Relaxed structures: PbZn3S4

In PbZn3S4, one Zn atom in 12 was replaced by Li, B or Al. All runs used one cell of 32 atoms, in which the atoms and the lattice relaxed.

PbZn3S4 (P-43m), relaxed in r2SCAN+rVV10:
{"group": "P-43m", "cell": {"a": 5.669}, "sites": [["Pb", "1a", 0, 0, 0], ["S", "4e", 0.2795, 0.2795, 0.7205], ["Zn", "3c", 0, 0.5, 0.5]]}

Li substituting for Zn in PbZn3S4 (P-43m), 1 in 12, relaxed in r2SCAN:
{"group": "I-42m", "cell": {"a": 11.29, "c": 11.527}, "sites": [["Li", "2a", 0, 0, 0], ["Pb", "8i", 0.2442, 0.2442, 0.0015], ["S", "8i", 0.1128, 0.1128, 0.1504], ["S", "8i", 0.1139, 0.1139, 0.634], ["S", "16j", 0.1076, 0.3872, 0.8622], ["Zn", "2b", 0, 0, 0.5], ["Zn", "4c", 0, 0.5, 0], ["Zn", "16j", 0.0037, 0.2507, 0.2549]]}

Li substituting for Zn in PbZn3S4 (P-43m), 1 in 12, relaxed in PBEsol:
{"group": "I-42m", "cell": {"a": 11.206, "c": 11.456}, "sites": [["Li", "2a", 0, 0, 0], ["Pb", "8i", 0.2443, 0.2443, 0.0018], ["S", "8i", 0.1119, 0.1119, 0.15], ["S", "8i", 0.1135, 0.1135, 0.6346], ["S", "16j", 0.1073, 0.3871, 0.862], ["Zn", "2b", 0, 0, 0.5], ["Zn", "4c", 0, 0.5, 0], ["Zn", "16j", 0.0038, 0.2507, 0.2549]]}

Li substituting for Zn in PbZn3S4 (P-43m), 1 in 12, relaxed in r2SCAN+rVV10:
{"group": "I-42m", "cell": {"a": 11.233, "c": 11.493}, "sites": [["Li", "2a", 0, 0, 0], ["Pb", "8i", 0.2438, 0.2438, 0.0014], ["S", "8i", 0.1118, 0.1118, 0.1502], ["S", "8i", 0.114, 0.114, 0.6339], ["S", "16j", 0.1075, 0.3873, 0.8619], ["Zn", "2b", 0, 0, 0.5], ["Zn", "4c", 0, 0.5, 0], ["Zn", "16j", 0.0034, 0.2505, 0.2549]]}

Li substituting for Zn in PbZn3S4 (P-43m), 1 in 12, relaxed in HSE06:
{"group": "I-42m", "cell": {"a": 11.355, "c": 11.563}, "sites": [["Li", "2a", 0, 0, 0], ["Pb", "8i", 0.2451, 0.2451, 0.0017], ["S", "8i", 0.1135, 0.1135, 0.1483], ["S", "8i", 0.1139, 0.1139, 0.6346], ["S", "16j", 0.1083, 0.3867, 0.8626], ["Zn", "2b", 0, 0, 0.5], ["Zn", "4c", 0, 0.5, 0], ["Zn", "16j", 0.0039, 0.2505, 0.254]]}

B substituting for Zn in PbZn3S4 (P-43m), 1 in 12, relaxed in r2SCAN:
{"group": "I-42m", "cell": {"a": 11.551, "c": 10.799}, "sites": [["B", "2a", 0, 0, 0], ["Pb", "8i", 0.2475, 0.2475, 0.5073], ["S", "8i", 0.0958, 0.0958, 0.1089], ["S", "8i", 0.1055, 0.1055, 0.6461], ["S", "16j", 0.1099, 0.3812, 0.3574], ["Zn", "2b", 0, 0, 0.5], ["Zn", "4c", 0, 0.5, 0], ["Zn", "16j", 0.0044, 0.244, 0.762]]}

B substituting for Zn in PbZn3S4 (P-43m), 1 in 12, relaxed in PBEsol:
{"group": "I-42m", "cell": {"a": 11.465, "c": 10.71}, "sites": [["B", "2a", 0, 0, 0], ["Pb", "8i", 0.2471, 0.2471, 0.5071], ["S", "8i", 0.0961, 0.0961, 0.1091], ["S", "8i", 0.1053, 0.1053, 0.6469], ["S", "16j", 0.1092, 0.3815, 0.3571], ["Zn", "2b", 0, 0, 0.5], ["Zn", "4c", 0, 0.5, 0], ["Zn", "16j", 0.0041, 0.2441, 0.7628]]}

B substituting for Zn in PbZn3S4 (P-43m), 1 in 12, relaxed in r2SCAN+rVV10:
{"group": "I-42m", "cell": {"a": 11.532, "c": 10.674}, "sites": [["B", "2a", 0, 0, 0], ["Pb", "8i", 0.2469, 0.2469, 0.5086], ["S", "8i", 0.0962, 0.0962, 0.1085], ["S", "8i", 0.1051, 0.1051, 0.647], ["S", "16j", 0.1099, 0.381, 0.3573], ["Zn", "2b", 0, 0, 0.5], ["Zn", "4c", 0, 0.5, 0], ["Zn", "16j", 0.0038, 0.2439, 0.7629]]}

Al substituting for Zn in PbZn3S4 (P-43m), 1 in 12, relaxed in r2SCAN:
{"group": "I-42m", "cell": {"a": 11.498, "c": 11.264}, "sites": [["Al", "2a", 0, 0, 0], ["Pb", "8i", 0.2475, 0.2475, 0.5006], ["S", "8i", 0.1067, 0.1067, 0.1329], ["S", "8i", 0.1084, 0.1084, 0.6421], ["S", "16j", 0.109, 0.3867, 0.3598], ["Zn", "2b", 0, 0, 0.5], ["Zn", "4c", 0, 0.5, 0], ["Zn", "16j", 0.0045, 0.2508, 0.7514]]}

Al substituting for Zn in PbZn3S4 (P-43m), 1 in 12, relaxed in PBEsol:
{"group": "I-42m", "cell": {"a": 11.404, "c": 11.204}, "sites": [["Al", "2a", 0, 0, 0], ["Pb", "8i", 0.2478, 0.2478, 0.5005], ["S", "8i", 0.107, 0.107, 0.135], ["S", "8i", 0.1084, 0.1084, 0.642], ["S", "16j", 0.1087, 0.3873, 0.3597], ["Zn", "2b", 0, 0, 0.5], ["Zn", "4c", 0, 0.5, 0], ["Zn", "16j", 0.0044, 0.251, 0.7511]]}

Al substituting for Zn in PbZn3S4 (P-43m), 1 in 12, relaxed in r2SCAN+rVV10:
{"group": "I-42m", "cell": {"a": 11.454, "c": 11.199}, "sites": [["Al", "2a", 0, 0, 0], ["Pb", "8i", 0.2472, 0.2472, 0.5008], ["S", "8i", 0.1069, 0.1069, 0.1332], ["S", "8i", 0.1082, 0.1082, 0.6425], ["S", "16j", 0.1089, 0.3869, 0.3597], ["Zn", "2b", 0, 0, 0.5], ["Zn", "4c", 0, 0.5, 0], ["Zn", "16j", 0.0042, 0.2507, 0.7516]]}
